Relaxed structures: Pt2SSe3

The amount of Sb in Pt2SSe3 was varied, by putting it in place of one Se atom (site 3 of 3) in cells of 54, 24 and 12 atoms. In each cell the atoms and the lattice relaxed.

Sb substituting for Se (site 3 of 3) in Pt2SSe3 (P3m1), 3.7% Sb, relaxed in PBE+D3(BJ):
{"group": "R3m", "cell": {"a": 11.198, "c": 28.658}, "sites": [["Pt", "9b", 0.1078, 0.5539, 0.9418], ["Pt", "9b", 0.1103, 0.5552, 0.1126], ["Pt", "9b", 0.1106, 0.2212, 0.1134], ["Pt", "9b", 0.1107, 0.2214, 0.6069], ["Pt", "9b", 0.1111, 0.5555, 0.4458], ["Pt", "9b", 0.1111, 0.5555, 0.6081], ["S", "9b", 0.2148, 0.1074, 0.5649], ["S", "9b", 0.2186, 0.1093, 0.2362], ["S", "9b", 0.2219, 0.1109, 0.9007], ["Sb", "3a", 0, 0, 0.3261], ["Se", "3a", 0, 0, 0.1594], ["Se", "3a", 0, 0, 0.4914], ["Se", "3a", 0, 0, 0.6516], ["Se", "3a", 0, 0, 0.8243], ["Se", "3a", 0, 0, 0.9858], ["Se", "9b", 0.2212, 0.1106, 0.0678], ["Se", "9b", 0.2215, 0.1107, 0.7335], ["Se", "9b", 0.222, 0.111, 0.4011], ["Se", "18c", 0.0004, 0.3335, 0.4914], ["Se", "18c", 0.0012, 0.3357, 0.3191]]}

Sb substituting for Se (site 3 of 3) in Pt2SSe3 (P3m1), 8.33% Sb, relaxed in PBE+D3(BJ):
{"group": "P3m1", "cell": {"a": 7.482, "c": 9.56}, "sites": [["Pt", "1b", "1/3", "2/3", 0.0055], ["Pt", "1b", "1/3", "2/3", 0.491], ["Pt", "3d", 0.3335, 0.1667, 0.005], ["Pt", "3d", 0.3371, 0.1686, 0.4892], ["S", "1c", "2/3", "1/3", 0.3494], ["S", "3d", 0.1649, 0.3298, 0.3734], ["Sb", "1a", 0, 0, 0.6438], ["Se", "1a", 0, 0, 0.141], ["Se", "1c", "2/3", "1/3", 0.8692], ["Se", "3d", 0.1662, 0.3324, 0.8698], ["Se", "3d", 0.5009, 0.0017, 0.1408], ["Se", "3d", 0.5015, 0.003, 0.6218]]}

Sb substituting for Se (site 3 of 3) in Pt2SSe3 (P3m1), 16.7% Sb, relaxed in PBE+D3(BJ):
12
Lattice="3.7529 0 0 -1.8764 3.2501 0 0 0 19.0617" pbc="T T T"
Pt 0 2.167 0.012
Se 1.876 1.083 1.312
S 0 0 3.39
Pt 0 2.167 4.572
Sb 1.876 1.083 6.04
Se 0 0 8.324
Pt 0 2.167 9.637
Se 1.876 1.083 10.923
S 0 0 13.088
Pt 0 2.167 14.236
Se 1.876 1.083 15.507
Se 0 0 17.798
